Relaxed structures: Ti5In4

In Ti5In4, every In atom was replaced by Mg, Al or Pb. Each began in the structure of Ti5In4, and the atoms and the lattice relaxed within its symmetry.

Ti5In4 (I4/mmm), relaxed in PBEsol (VASP):
{"group": "I4/mmm", "cell": {"a": 10.088, "c": 3.273}, "sites": [["In", "8h", 0.1664, 0.1664, 0.5], ["Ti", "2a", 0, 0, 0], ["Ti", "8i", 0, 0.3427, 0]]}

Ti5Al4 (I4/mmm), unstable to distortion according to a learned potential, relaxed in PBEsol (VASP):
{"group": "I4/mmm", "cell": {"a": 9.597, "c": 3.117}, "sites": [["Al", "8h", 0.1706, 0.1706, 0.5], ["Ti", "2a", 0, 0, 0], ["Ti", "8i", 0, 0.3326, 0]]}

Ti5Pb4 (I4/mmm), held on the lattice of Ti5In4, spin-polarized, relaxed in PBEsol (VASP):
{"group": "I4/mmm", "cell": {"a": 10.088, "c": 3.273}, "sites": [["Pb", "8h", 0.1613, 0.1613, 0.5], ["Ti", "2a", 0, 0, 0], ["Ti", "8i", 0, 0.3483, 0]]}
